Relaxed structures: TiZn

In TiZn, one Ti atom in 16 was replaced by Mo, In or Hf. All runs used one cell of 32 atoms, in which the atoms and the lattice relaxed.

Mo substituting for Ti in TiZn (Pm-3m), 1 in 16, relaxed in PBE (VASP):
{"group": "Fm-3m", "cell": {"a": 12.561}, "sites": [["Mo", "4b", 0, 0, 0.5], ["Ti", "4a", 0, 0, 0], ["Ti", "8c", 0.25, 0.25, 0.25], ["Ti", "24d", 0, 0.25, 0.25], ["Ti", "24e", 0, 0, 0.255], ["Zn", "32f", 0.1241, 0.1241, 0.1241], ["Zn", "32f", 0.1263, 0.1263, 0.3737]]}

In substituting for Ti in TiZn (Pm-3m), 1 in 16, relaxed in PBE (VASP):
{"group": "Fm-3m", "cell": {"a": 12.631}, "sites": [["In", "4b", 0, 0, 0.5], ["Ti", "4a", 0, 0, 0], ["Ti", "8c", 0.25, 0.25, 0.25], ["Ti", "24d", 0, 0.25, 0.25], ["Ti", "24e", 0, 0, 0.2543], ["Zn", "32f", 0.1237, 0.1237, 0.1237], ["Zn", "32f", 0.1278, 0.1278, 0.3722]]}

Hf substituting for Ti in TiZn (Pm-3m), 1 in 16, relaxed in PBE (VASP):
{"group": "Fm-3m", "cell": {"a": 12.624}, "sites": [["Hf", "4b", 0, 0, 0.5], ["Ti", "4a", 0, 0, 0], ["Ti", "8c", 0.25, 0.25, 0.25], ["Ti", "24d", 0, 0.25, 0.25], ["Ti", "24e", 0, 0, 0.2494], ["Zn", "32f", 0.1252, 0.1252, 0.1252], ["Zn", "32f", 0.1273, 0.1273, 0.3727]]}
